Relaxed structures: MgGeO3

Hydrostatic pressure was applied to MgGeO3. The atoms and the lattice relaxed at each pressure.

MgGeO3 (R-3), at 1.5 GPa, relaxed in PBEsol (VASP):
{"group": "R-3", "cell": {"a": 4.95, "c": 13.709}, "sites": [["Ge", "6c", 0, 0, 0.1532], ["Mg", "6c", 0, 0, 0.3586], ["O", "18f", 0.0185, 0.3763, 0.422]]}

MgGeO3 (R-3), at 3 GPa, relaxed in PBEsol (VASP):
{"group": "R-3", "cell": {"a": 4.939, "c": 13.66}, "sites": [["Ge", "6c", 0, 0, 0.1531], ["Mg", "6c", 0, 0, 0.3585], ["O", "18f", 0.0186, 0.3761, 0.4219]]}

MgGeO3 (R-3), at 6 GPa, relaxed in PBEsol (VASP):
{"group": "R-3", "cell": {"a": 4.918, "c": 13.568}, "sites": [["Ge", "6c", 0, 0, 0.1528], ["Mg", "6c", 0, 0, 0.3583], ["O", "18f", 0.0187, 0.643, 0.4216]]}
